Relaxed structures: Ti3VCrN5

In Ti3VCrN5, every Cr atom was replaced by Mo or W. Each began in the structure of Ti3VCrN5, and the atoms and the lattice relaxed within its symmetry.

Ti3VCrN5 (R3m), spin-polarized, relaxed in HSEsol (our DFT code) (doubtful):
{"group": "R3m", "cell": {"a": 2.95, "c": 35.81}, "sites": [["Cr", "3a", 0, 0, 0.1994], ["N", "3a", 0, 0, 0.1006], ["N", "3a", 0, 0, 0.2996], ["N", "3a", 0, 0, 0.5008], ["N", "3a", 0, 0, 0.7004], ["N", "3a", 0, 0, 0.8986], ["Ti", "3a", 0, 0, 0.6003], ["Ti", "3a", 0, 0, 0.8], ["Ti", "3a", 0, 0, 0.9992], ["V", "3a", 0, 0, 0.4012]]}

Ti3VMoN5 (R3m), unstable to distortion according to a learned potential, relaxed in r2SCAN (VASP):
{"group": "R3m", "cell": {"a": 2.97, "c": 37.099}, "sites": [["Mo", "3a", 0, 0, 0.8006], ["N", "3a", 0, 0, 0.0971], ["N", "3a", 0, 0, 0.2989], ["N", "3a", 0, 0, 0.5039], ["N", "3a", 0, 0, 0.6983], ["N", "3a", 0, 0, 0.9017], ["Ti", "3a", 0, 0, 0.2035], ["Ti", "3a", 0, 0, 0.3977], ["Ti", "3a", 0, 0, 0.9986], ["V", "3a", 0, 0, 0.5996]]}

Ti3VMoN5 (R3m), unstable to distortion according to a learned potential, relaxed in HSE06 (our DFT code):
{"group": "R3m", "cell": {"a": 2.942, "c": 36.868}, "sites": [["Mo", "3a", 0, 0, 0.8005], ["N", "3a", 0, 0, 0.0969], ["N", "3a", 0, 0, 0.2991], ["N", "3a", 0, 0, 0.5041], ["N", "3a", 0, 0, 0.6983], ["N", "3a", 0, 0, 0.9015], ["Ti", "3a", 0, 0, 0.204], ["Ti", "3a", 0, 0, 0.3977], ["Ti", "3a", 0, 0, 0.9985], ["V", "3a", 0, 0, 0.5994]]}

Ti3VMoN5 (R3m), unstable to distortion according to a learned potential, relaxed in HSEsol (our DFT code):
{"group": "R3m", "cell": {"a": 2.924, "c": 36.649}, "sites": [["Mo", "3a", 0, 0, 0.8005], ["N", "3a", 0, 0, 0.097], ["N", "3a", 0, 0, 0.299], ["N", "3a", 0, 0, 0.5041], ["N", "3a", 0, 0, 0.6982], ["N", "3a", 0, 0, 0.9017], ["Ti", "3a", 0, 0, 0.2041], ["Ti", "3a", 0, 0, 0.3975], ["Ti", "3a", 0, 0, 0.9986], ["V", "3a", 0, 0, 0.5993]]}

Ti3VWN5 (R3m), unstable to distortion according to a learned potential, relaxed in r2SCAN (VASP):
{"group": "R3m", "cell": {"a": 2.965, "c": 37.294}, "sites": [["N", "3a", 0, 0, 0.0975], ["N", "3a", 0, 0, 0.2988], ["N", "3a", 0, 0, 0.5037], ["N", "3a", 0, 0, 0.6981], ["N", "3a", 0, 0, 0.9019], ["Ti", "3a", 0, 0, 0.2045], ["Ti", "3a", 0, 0, 0.3969], ["Ti", "3a", 0, 0, 0.9987], ["V", "3a", 0, 0, 0.5995], ["W", "3a", 0, 0, 0.8005]]}

Ti3VWN5 (R3m), unstable to distortion according to a learned potential, relaxed in HSE06 (our DFT code):
{"group": "R3m", "cell": {"a": 2.94, "c": 37.032}, "sites": [["N", "3a", 0, 0, 0.0972], ["N", "3a", 0, 0, 0.299], ["N", "3a", 0, 0, 0.5039], ["N", "3a", 0, 0, 0.698], ["N", "3a", 0, 0, 0.9018], ["Ti", "3a", 0, 0, 0.2049], ["Ti", "3a", 0, 0, 0.3969], ["Ti", "3a", 0, 0, 0.9987], ["V", "3a", 0, 0, 0.5992], ["W", "3a", 0, 0, 0.8005]]}

Ti3VWN5 (R3m), unstable to distortion according to a learned potential, relaxed in HSEsol (our DFT code):
{"group": "R3m", "cell": {"a": 2.922, "c": 36.797}, "sites": [["N", "3a", 0, 0, 0.0972], ["N", "3a", 0, 0, 0.2989], ["N", "3a", 0, 0, 0.504], ["N", "3a", 0, 0, 0.698], ["N", "3a", 0, 0, 0.9019], ["Ti", "3a", 0, 0, 0.2049], ["Ti", "3a", 0, 0, 0.3968], ["Ti", "3a", 0, 0, 0.9987], ["V", "3a", 0, 0, 0.5992], ["W", "3a", 0, 0, 0.8005]]}
